Magnetic moments of Tb7Cr4B9 (C2/m)

The starting structure is that of La7Os4C9 (C2/m), with La replaced by Tb, Os replaced by Cr, and C replaced by B.

VASP relaxed the atoms and the lattice in PBE, with PBE PAW potentials (B, Cr_pv, Tb_3), a 520 eV cutoff, Gaussian smearing of 0.1 eV and 6×6×3 k-points along the computed cell's own vectors. The spins are collinear and spin–orbit coupling is left out, so no moment has an orbital part. An atom's moment is the part within a sphere round it, so the atoms' moments needn't add up to the cell's. In a test, such moments on V to Ni lay typically 0.2 to 0.4 μB from measured ordered moments. In a test, a search of spin orders like the one below ended with antiparallel spins for three in four known antiferromagnets, and with parallel ones for seven in eight ferromagnets.

Computing times, on virtual CPUs of a shared Intel Xeon server
Method | k-points | Work | Runs | Total CPU time
PBE (VASP) | 6×6×3 | 1 cell of 20 atoms, relaxed | 9 | 10 h
A total includes any relaxation, mostly from another method's geometry, and further runs for band edges, spin states, other properties or references, whose cells and meshes can differ.

A machine-learned potential finds that the relaxed structure, once disturbed, distorts and gains about 194 meV per atom or more. The 4f electrons of Tb are frozen in the core, as in Tb³⁺, so no computed moment includes theirs. By Hund's rules the free ion has 9 μB, from spin and orbit together, and a crystal's field can lower that. The PBE formation energy is against the pure elements, each relaxed by the same method, and has no fitted corrections. In a test on known compounds, such values lay typically 0.05 eV per atom from measured enthalpies, and over 0.18 in one case of ten.

Net spin moment of the 20-atom cell, without the 4f electrons of Tb: PBE gives 8.12 μB
Formation energy: PBE gives 0.129 eV/atom
Volume: PBE gives 17.48 Å³ per atom

In PBE the state given has parallel spins, and no gap or one of under 0.1 eV. Its spins started with sizes of 3 μB on Cr. The crystal was first relaxed from a start with parallel spins, and two other patterns of signs were then tried at that geometry. The first state is the one given. The nearest other had antiparallel spins that don't cancel, with a net moment of 1.98 μB for this cell, and lay 54 meV per atom of Cr above it. An order that wasn't tried may lie lower. The relaxation kept the symmetry of the atoms and their starting spins. Any distortions of under 0.02 Å were then averaged out.

As the formation energy is positive, the crystal is unstable against its elements in this method.

The crystal is monoclinic, C2/m (No. 12), with a = 12.304 Å, b = 5.204 Å, c = 12.059 Å, β = 115.1°. These and the sites are of the conventional cell, and the computed one has 20 atoms.

Element | Site | Position | Spin moment in PBE, without the 4f electrons of Tb (μB)
B | 4i | 0.6423, 0, 0.3137 | −0.09
B | 4i | 0.0587, 0, 0.8195 | 0.04
B | 4i | 0.3912, 0, 0.3832 | −0.09
B | 4i | 0.8005, 0, 0.1097 | −0.05
B | 2b | 0, 1/2, 0 | −0.16
Cr | 4i | 0.6519, 0, 0.1466 | 2.15
Cr | 4i | 0.4312, 0, 0.5626 | 1.72
Tb | 4i | 0.3772, 0, 0.1409 | 0.00
Tb | 4i | 0.1586, 0, 0.3437 | 0.01
Tb | 4i | 0.1262, 0, 0.6403 | −0.05
Tb | 2a | 0, 0, 0 | 0.12